Relaxed structures: Ba2Ag2Se3

In Ba2Ag2Se3, a fraction x of the Ba atoms was replaced by Sr. Every composition used one cell of 14 atoms with 4 of these sites, and the atoms and the lattice relaxed.

Ba2Ag2Se3 (C2/m), relaxed in PBEsol (our DFT code):
{"group": "C2/m", "cell": {"a": 16.087, "b": 4.347, "c": 12.824, "beta": 121.82}, "sites": [["Ag", "4i", 0.0402, 0, 0.3319], ["Ag", "4i", 0.0883, 0.5, 0.6702], ["Ba", "4i", 0.0986, 0.5, 0.9527], ["Ba", "4i", 0.236, 0.5, 0.3413], ["Se", "4i", 0.0846, 0, 0.1588], ["Se", "4i", 0.1117, 0.5, 0.4765], ["Se", "4i", 0.1644, 0, 0.8196]]}

Ba2Ag2Se3 (C2/m), relaxed in r2SCAN (our DFT code):
{"group": "C2/m", "cell": {"a": 16.368, "b": 4.415, "c": 13.049, "beta": 121.68}, "sites": [["Ag", "4i", 0.0399, 0, 0.3322], ["Ag", "4i", 0.0856, 0.5, 0.6673], ["Ba", "4i", 0.0992, 0.5, 0.9537], ["Ba", "4i", 0.2361, 0.5, 0.3402], ["Se", "4i", 0.0856, 0, 0.1597], ["Se", "4i", 0.1135, 0.5, 0.4768], ["Se", "4i", 0.1634, 0, 0.8194]]}

Ba2Ag2Se3 (C2/m), relaxed in N12 (VASP):
{"group": "C2/m", "cell": {"a": 16.208, "b": 4.382, "c": 12.927, "beta": 121.92}, "sites": [["Ag", "4i", 0.0401, 0, 0.3304], ["Ag", "4i", 0.0854, 0.5, 0.6677], ["Ba", "4i", 0.0967, 0.5, 0.9488], ["Ba", "4i", 0.2366, 0.5, 0.3403], ["Se", "4i", 0.0861, 0, 0.1591], ["Se", "4i", 0.1132, 0.5, 0.4761], ["Se", "4i", 0.1641, 0, 0.8197]]}

Ba3SrAg4Se6 (Cm), relaxed in PBEsol (our DFT code):
{"group": "Cm", "cell": {"a": 15.94, "b": 4.322, "c": 12.732, "beta": 121.94}, "sites": [["Ag", "2a", 0.0393, 0, 0.3299], ["Ag", "2a", 0.0847, 0.5, 0.6653], ["Ag", "2a", 0.4099, 0, 0.3296], ["Ag", "2a", 0.4578, 0.5, 0.668], ["Ba", "2a", 0.1004, 0.5, 0.955], ["Ba", "2a", 0.2634, 0, 0.6579], ["Ba", "2a", 0.4049, 0, 0.0514], ["Se", "2a", 0.0949, 0, 0.1666], ["Se", "2a", 0.1136, 0.5, 0.473], ["Se", "2a", 0.1633, 0, 0.8179], ["Se", "2a", 0.3335, 0.5, 0.1818], ["Se", "2a", 0.3817, 0, 0.5175], ["Se", "2a", 0.4156, 0.5, 0.8446], ["Sr", "2a", 0.2367, 0.5, 0.3416]]}

Ba3SrAg4Se6 (Cm), relaxed in r2SCAN (our DFT code):
{"group": "Cm", "cell": {"a": 16.222, "b": 4.385, "c": 12.941, "beta": 121.82}, "sites": [["Ag", "2a", 0.0389, 0, 0.3305], ["Ag", "2a", 0.0816, 0.5, 0.6616], ["Ag", "2a", 0.4128, 0, 0.3327], ["Ag", "2a", 0.4583, 0.5, 0.6675], ["Ba", "2a", 0.1013, 0.5, 0.9565], ["Ba", "2a", 0.2634, 0, 0.6591], ["Ba", "2a", 0.4042, 0, 0.0504], ["Se", "2a", 0.0959, 0, 0.1679], ["Se", "2a", 0.1157, 0.5, 0.473], ["Se", "2a", 0.1621, 0, 0.8175], ["Se", "2a", 0.3347, 0.5, 0.1825], ["Se", "2a", 0.3794, 0, 0.5164], ["Se", "2a", 0.415, 0.5, 0.844], ["Sr", "2a", 0.2366, 0.5, 0.3403]]}

Ba3SrAg4Se6 (Cm), relaxed in N12 (VASP):
{"group": "Cm", "cell": {"a": 16.061, "b": 4.353, "c": 12.819, "beta": 122.06}, "sites": [["Ag", "2a", 0.0391, 0, 0.3285], ["Ag", "2a", 0.0818, 0.5, 0.6626], ["Ag", "2a", 0.4129, 0, 0.3324], ["Ag", "2a", 0.4577, 0.5, 0.6695], ["Ba", "2a", 0.0989, 0.5, 0.9518], ["Ba", "2a", 0.263, 0, 0.6587], ["Ba", "2a", 0.4069, 0, 0.0556], ["Se", "2a", 0.0966, 0, 0.167], ["Se", "2a", 0.1152, 0.5, 0.4721], ["Se", "2a", 0.1625, 0, 0.8174], ["Se", "2a", 0.3339, 0.5, 0.1818], ["Se", "2a", 0.38, 0, 0.5173], ["Se", "2a", 0.4143, 0.5, 0.8449], ["Sr", "2a", 0.2372, 0.5, 0.3404]]}

BaSrAg2Se3 (Cm), relaxed in PBEsol (our DFT code):
{"group": "Cm", "cell": {"a": 15.8, "b": 4.285, "c": 12.626, "beta": 121.45}, "sites": [["Ag", "2a", 0.0395, 0, 0.3307], ["Ag", "2a", 0.086, 0.5, 0.6686], ["Ag", "2a", 0.4101, 0, 0.3254], ["Ag", "2a", 0.458, 0.5, 0.6704], ["Ba", "2a", 0.0998, 0.5, 0.9563], ["Ba", "2a", 0.2642, 0, 0.6593], ["Se", "2a", 0.0915, 0, 0.1633], ["Se", "2a", 0.1142, 0.5, 0.4743], ["Se", "2a", 0.166, 0, 0.8223], ["Se", "2a", 0.3338, 0.5, 0.1737], ["Se", "2a", 0.3827, 0, 0.5161], ["Se", "2a", 0.4141, 0.5, 0.8488], ["Sr", "2a", 0.2357, 0.5, 0.339], ["Sr", "2a", 0.4044, 0, 0.0516]]}

BaSrAg2Se3 (Cm), relaxed in r2SCAN (our DFT code):
{"group": "Cm", "cell": {"a": 16.072, "b": 4.343, "c": 12.816, "beta": 121.22}, "sites": [["Ag", "2a", 0.0391, 0, 0.3311], ["Ag", "2a", 0.083, 0.5, 0.6651], ["Ag", "2a", 0.413, 0, 0.3282], ["Ag", "2a", 0.4584, 0.5, 0.6704], ["Ba", "2a", 0.1008, 0.5, 0.9584], ["Ba", "2a", 0.264, 0, 0.6606], ["Se", "2a", 0.0932, 0, 0.165], ["Se", "2a", 0.1164, 0.5, 0.4743], ["Se", "2a", 0.1644, 0, 0.8217], ["Se", "2a", 0.3354, 0.5, 0.1736], ["Se", "2a", 0.3804, 0, 0.5151], ["Se", "2a", 0.4131, 0.5, 0.8491], ["Sr", "2a", 0.2359, 0.5, 0.3379], ["Sr", "2a", 0.4029, 0, 0.0495]]}

BaSrAg2Se3 (Cm), relaxed in N12 (VASP):
{"group": "Cm", "cell": {"a": 15.92, "b": 4.311, "c": 12.699, "beta": 121.44}, "sites": [["Ag", "2a", 0.04, 0, 0.329], ["Ag", "2a", 0.0825, 0.5, 0.6655], ["Ag", "2a", 0.4131, 0, 0.3281], ["Ag", "2a", 0.4576, 0.5, 0.6724], ["Ba", "2a", 0.0985, 0.5, 0.9535], ["Ba", "2a", 0.2635, 0, 0.6604], ["Se", "2a", 0.0941, 0, 0.1638], ["Se", "2a", 0.1156, 0.5, 0.4733], ["Se", "2a", 0.164, 0, 0.8208], ["Se", "2a", 0.3346, 0.5, 0.1731], ["Se", "2a", 0.3805, 0, 0.5157], ["Se", "2a", 0.4123, 0.5, 0.8498], ["Sr", "2a", 0.2364, 0.5, 0.3382], ["Sr", "2a", 0.4073, 0, 0.0564]]}

BaSr3Ag4Se6 (Cm), relaxed in PBEsol (our DFT code):
{"group": "Cm", "cell": {"a": 15.632, "b": 4.258, "c": 12.543, "beta": 121.72}, "sites": [["Ag", "2a", 0.0419, 0, 0.3288], ["Ag", "2a", 0.0866, 0.5, 0.6695], ["Ag", "2a", 0.4118, 0, 0.3311], ["Ag", "2a", 0.4579, 0.5, 0.6678], ["Ba", "2a", 0.4031, 0, 0.0478], ["Se", "2a", 0.0949, 0, 0.1591], ["Se", "2a", 0.1195, 0.5, 0.4808], ["Se", "2a", 0.166, 0, 0.8245], ["Se", "2a", 0.3305, 0.5, 0.1788], ["Se", "2a", 0.3785, 0, 0.519], ["Se", "2a", 0.4105, 0.5, 0.8404], ["Sr", "2a", 0.0984, 0.5, 0.9513], ["Sr", "2a", 0.2358, 0.5, 0.3406], ["Sr", "2a", 0.2644, 0, 0.6606]]}

BaSr3Ag4Se6 (Cm), relaxed in r2SCAN (our DFT code):
{"group": "Cm", "cell": {"a": 15.907, "b": 4.313, "c": 12.719, "beta": 121.56}, "sites": [["Ag", "2a", 0.0415, 0, 0.3329], ["Ag", "2a", 0.085, 0.5, 0.6652], ["Ag", "2a", 0.4166, 0, 0.3341], ["Ag", "2a", 0.4587, 0.5, 0.6709], ["Ba", "2a", 0.098, 0.5, 0.954], ["Se", "2a", 0.0906, 0, 0.161], ["Se", "2a", 0.124, 0.5, 0.4817], ["Se", "2a", 0.168, 0, 0.8203], ["Se", "2a", 0.3357, 0.5, 0.1758], ["Se", "2a", 0.3781, 0, 0.5185], ["Se", "2a", 0.4043, 0.5, 0.8405], ["Sr", "2a", 0.2356, 0.5, 0.3382], ["Sr", "2a", 0.2642, 0, 0.6608], ["Sr", "2a", 0.3998, 0, 0.0461]]}

BaSr3Ag4Se6 (Cm), relaxed in N12 (VASP):
{"group": "Cm", "cell": {"a": 15.746, "b": 4.283, "c": 12.609, "beta": 121.82}, "sites": [["Ag", "2a", 0.0418, 0, 0.3269], ["Ag", "2a", 0.0837, 0.5, 0.6666], ["Ag", "2a", 0.4148, 0, 0.3344], ["Ag", "2a", 0.4579, 0.5, 0.6696], ["Ba", "2a", 0.4044, 0, 0.0508], ["Se", "2a", 0.0966, 0, 0.1588], ["Se", "2a", 0.1212, 0.5, 0.4806], ["Se", "2a", 0.1654, 0, 0.8246], ["Se", "2a", 0.3316, 0.5, 0.1794], ["Se", "2a", 0.377, 0, 0.5195], ["Se", "2a", 0.4086, 0.5, 0.8402], ["Sr", "2a", 0.0968, 0.5, 0.9478], ["Sr", "2a", 0.2364, 0.5, 0.3395], ["Sr", "2a", 0.2639, 0, 0.6613]]}

Sr2Ag2Se3 (C2/m), relaxed in PBEsol (our DFT code):
{"group": "C2/m", "cell": {"a": 15.476, "b": 4.219, "c": 12.413, "beta": 121.19}, "sites": [["Ag", "4i", 0.0422, 0, 0.3291], ["Ag", "4i", 0.0884, 0.5, 0.6736], ["Se", "4i", 0.0916, 0, 0.1555], ["Se", "4i", 0.1199, 0.5, 0.4818], ["Se", "4i", 0.1695, 0, 0.8301], ["Sr", "4i", 0.0977, 0.5, 0.953], ["Sr", "4i", 0.2354, 0.5, 0.3379]]}

Sr2Ag2Se3 (C2/m), relaxed in r2SCAN (our DFT code):
{"group": "C2/m", "cell": {"a": 15.737, "b": 4.27, "c": 12.577, "beta": 120.93}, "sites": [["Ag", "4i", 0.0417, 0, 0.3294], ["Ag", "4i", 0.0853, 0.5, 0.6704], ["Se", "4i", 0.0927, 0, 0.1562], ["Se", "4i", 0.1224, 0.5, 0.4826], ["Se", "4i", 0.1676, 0, 0.8296], ["Sr", "4i", 0.0997, 0.5, 0.9561], ["Sr", "4i", 0.2355, 0.5, 0.3367]]}

Sr2Ag2Se3 (C2/m), relaxed in N12 (VASP):
{"group": "C2/m", "cell": {"a": 15.581, "b": 4.241, "c": 12.47, "beta": 121.22}, "sites": [["Ag", "4i", 0.0424, 0, 0.3272], ["Ag", "4i", 0.0858, 0.5, 0.6707], ["Se", "4i", 0.0938, 0, 0.1553], ["Se", "4i", 0.1215, 0.5, 0.4813], ["Se", "4i", 0.1684, 0, 0.8299], ["Sr", "4i", 0.0964, 0.5, 0.9502], ["Sr", "4i", 0.2361, 0.5, 0.3371]]}
